Ta3Mn2C (P4132)

The starting structure is that of Nb3Al2C (P4132), with Al replaced by Mn, and Nb replaced by Ta.

VASP relaxed the atoms and the lattice in PBE, with PBE PAW potentials (C, Mn_pv, Ta_pv), a 520 eV cutoff, Gaussian smearing of 0.1 eV and 4×4×4 k-points along the computed cell's own vectors. The spins are collinear and spin–orbit coupling is left out, so no moment has an orbital part. An atom's moment is the part within a sphere round it, so the atoms' moments needn't add up to the cell's. In a test, such moments on V to Ni lay typically 0.2 to 0.4 μB from measured ordered moments. In a test, a search of spin orders like the one below ended with antiparallel spins for three in four known antiferromagnets, and with parallel ones for seven in eight ferromagnets.

Computing times, on virtual CPUs of a shared Intel Xeon server
Method | k-points | Work | Runs | Total CPU time
PBE (VASP) | 4×4×4 | 1 cell of 24 atoms, relaxed | 7 | 3.9 h
A total includes any relaxation, mostly from another method's geometry, and further runs for band edges, spin states, other properties or references, whose cells and meshes can differ.

The PBE formation energy is against the pure elements, each relaxed by the same method, and has no fitted corrections. In a test on known compounds, such values lay typically 0.05 eV per atom from measured enthalpies, and over 0.18 in one case of ten. It doesn't show whether the crystal is stable against other compounds.

The crystal is cubic (P4132). Its 24-atom cell in POSCAR format:
Ta3Mn2C
1.0
6.9998 0 0
0 6.9998 0
0 0 6.9998
C Mn Ta
4 8 12
Direct
0.875 0.125 0.625
0.625 0.875 0.125
0.125 0.625 0.875
0.375 0.375 0.375
0.1751 0.8249 0.3249
0.3249 0.1751 0.8249
0.8249 0.3249 0.1751
0.6751 0.6751 0.6751
0.5749 0.4251 0.9251
0.4251 0.9251 0.5749
0.9251 0.5749 0.4251
0.0749 0.0749 0.0749
0.7934 0.9566 0.375
0.7066 0.0434 0.875
0.2066 0.4566 0.125
0.2934 0.5434 0.625
0.9566 0.375 0.7934
0.0434 0.875 0.7066
0.4566 0.125 0.2066
0.5434 0.625 0.2934
0.375 0.7934 0.9566
0.875 0.7066 0.0434
0.125 0.2066 0.4566
0.625 0.2934 0.5434

Spin moments in μB, in the same order of atoms:
PBE: 0.00 0.00 0.00 0.00 2.46 2.46 2.46 2.46 −2.46 −2.46 −2.46 −2.46 0.00 0.00 0.00 0.00 0.00 0.00 0.00 0.00 0.00 0.00 0.00 0.00

Property | Method and value
Net spin moment of the 24-atom cell | PBE gives 0.00 μB
Formation energy | PBE gives −0.160 eV/atom
Volume | PBE gives 14.29 Å³ per atom

In PBE the state given has antiparallel spins that cancel, and no gap or one of under 0.1 eV. Its spins started with sizes of 4 μB on Mn. The crystal was first relaxed from a start with parallel spins, and two other patterns of signs were then tried at that geometry. The lower lay 57 meV per atom of Mn below the first state, so it was relaxed in its turn and is the one given. The first had parallel spins, with a net moment of 11.29 μB for this cell. An order that wasn't tried may lie lower. The relaxation kept the symmetry of the atoms and their starting spins. Any distortions of under 0.02 Å were then averaged out.